Relaxed structures: Hf6ZrTiN2

In Hf6ZrTiN2, every N atom was replaced by O, P or As. Each began in the structure of Hf6ZrTiN2, and the atoms and the lattice relaxed within its symmetry.

Hf6ZrTiN2 (P4/mmm), relaxed in PBEsol:
{"group": "P4/mmm", "cell": {"a": 4.432, "c": 8.879}, "sites": [["Hf", "1c", 0.5, 0.5, 0], ["Hf", "1d", 0.5, 0.5, 0.5], ["Hf", "4i", 0, 0.5, 0.244], ["N", "2h", 0.5, 0.5, 0.2487], ["Ti", "1a", 0, 0, 0], ["Zr", "1b", 0, 0, 0.5]]}

Hf6ZrTiN2 (P4/mmm), relaxed in r2SCAN+D3(BJ):
{"group": "P4/mmm", "cell": {"a": 4.453, "c": 8.917}, "sites": [["Hf", "1c", 0.5, 0.5, 0], ["Hf", "1d", 0.5, 0.5, 0.5], ["Hf", "4i", 0, 0.5, 0.2439], ["N", "2h", 0.5, 0.5, 0.2484], ["Ti", "1a", 0, 0, 0], ["Zr", "1b", 0, 0, 0.5]]}

Hf6ZrTiN2 (P4/mmm), relaxed in HSE06:
{"group": "P4/mmm", "cell": {"a": 4.481, "c": 8.961}, "sites": [["Hf", "1c", 0.5, 0.5, 0], ["Hf", "1d", 0.5, 0.5, 0.5], ["Hf", "4i", 0, 0.5, 0.2437], ["N", "2h", 0.5, 0.5, 0.2485], ["Ti", "1a", 0, 0, 0], ["Zr", "1b", 0, 0, 0.5]]}

Hf6ZrTiO2 (P4/mmm), relaxed in PBEsol:
{"group": "P4/mmm", "cell": {"a": 4.424, "c": 8.872}, "sites": [["Hf", "1c", 0.5, 0.5, 0], ["Hf", "1d", 0.5, 0.5, 0.5], ["Hf", "4i", 0, 0.5, 0.2425], ["O", "2h", 0.5, 0.5, 0.249], ["Ti", "1a", 0, 0, 0], ["Zr", "1b", 0, 0, 0.5]]}

Hf6ZrTiO2 (P4/mmm), relaxed in r2SCAN+D3(BJ):
{"group": "P4/mmm", "cell": {"a": 4.446, "c": 8.918}, "sites": [["Hf", "1c", 0.5, 0.5, 0], ["Hf", "1d", 0.5, 0.5, 0.5], ["Hf", "4i", 0, 0.5, 0.242], ["O", "2h", 0.5, 0.5, 0.2488], ["Ti", "1a", 0, 0, 0], ["Zr", "1b", 0, 0, 0.5]]}

Hf6ZrTiO2 (P4/mmm), relaxed in HSE06:
{"group": "P4/mmm", "cell": {"a": 4.474, "c": 8.977}, "sites": [["Hf", "1c", 0.5, 0.5, 0], ["Hf", "1d", 0.5, 0.5, 0.5], ["Hf", "4i", 0, 0.5, 0.2418], ["O", "2h", 0.5, 0.5, 0.2488], ["Ti", "1a", 0, 0, 0], ["Zr", "1b", 0, 0, 0.5]]}

Hf6ZrTiP2 (P4/mmm), spin-polarized, unstable to distortion according to a learned potential, relaxed in PBEsol:
{"group": "P4/mmm", "cell": {"a": 4.775, "c": 9.577}, "sites": [["Hf", "1c", 0.5, 0.5, 0], ["Hf", "1d", 0.5, 0.5, 0.5], ["Hf", "4i", 0, 0.5, 0.2249], ["P", "2h", 0.5, 0.5, 0.2539], ["Ti", "1a", 0, 0, 0], ["Zr", "1b", 0, 0, 0.5]]}

Hf6ZrTiP2 (P4/mmm), spin-polarized, unstable to distortion according to a learned potential, relaxed in r2SCAN+D3(BJ):
{"group": "P4/mmm", "cell": {"a": 4.795, "c": 9.61}, "sites": [["Hf", "1c", 0.5, 0.5, 0], ["Hf", "1d", 0.5, 0.5, 0.5], ["Hf", "4i", 0, 0.5, 0.2273], ["P", "2h", 0.5, 0.5, 0.2534], ["Ti", "1a", 0, 0, 0], ["Zr", "1b", 0, 0, 0.5]]}

Hf6ZrTiP2 (P4/mmm), spin-polarized, unstable to distortion according to a learned potential, relaxed in HSE06:
{"group": "P4/mmm", "cell": {"a": 4.832, "c": 9.688}, "sites": [["Hf", "1c", 0.5, 0.5, 0], ["Hf", "1d", 0.5, 0.5, 0.5], ["Hf", "4i", 0, 0.5, 0.2545], ["P", "2h", 0.5, 0.5, 0.2488], ["Ti", "1a", 0, 0, 0], ["Zr", "1b", 0, 0, 0.5]]}

Hf6ZrTiAs2 (P4/mmm), unstable to distortion according to a learned potential, relaxed in PBEsol:
{"group": "P4/mmm", "cell": {"a": 4.836, "c": 10.038}, "sites": [["As", "2h", 0.5, 0.5, 0.258], ["Hf", "1c", 0.5, 0.5, 0], ["Hf", "1d", 0.5, 0.5, 0.5], ["Hf", "4i", 0, 0.5, 0.1876], ["Ti", "1a", 0, 0, 0], ["Zr", "1b", 0, 0, 0.5]]}

Hf6ZrTiAs2 (P4/mmm), unstable to distortion according to a learned potential, relaxed in r2SCAN+D3(BJ):
{"group": "P4/mmm", "cell": {"a": 4.847, "c": 10.081}, "sites": [["As", "2h", 0.5, 0.5, 0.2584], ["Hf", "1c", 0.5, 0.5, 0], ["Hf", "1d", 0.5, 0.5, 0.5], ["Hf", "4i", 0, 0.5, 0.1891], ["Ti", "1a", 0, 0, 0], ["Zr", "1b", 0, 0, 0.5]]}

Hf6ZrTiAs2 (P4/mmm), unstable to distortion according to a learned potential, relaxed in HSE06:
{"group": "P4/mmm", "cell": {"a": 4.877, "c": 10.099}, "sites": [["As", "2h", 0.5, 0.5, 0.2575], ["Hf", "1c", 0.5, 0.5, 0], ["Hf", "1d", 0.5, 0.5, 0.5], ["Hf", "4i", 0, 0.5, 0.1928], ["Ti", "1a", 0, 0, 0], ["Zr", "1b", 0, 0, 0.5]]}
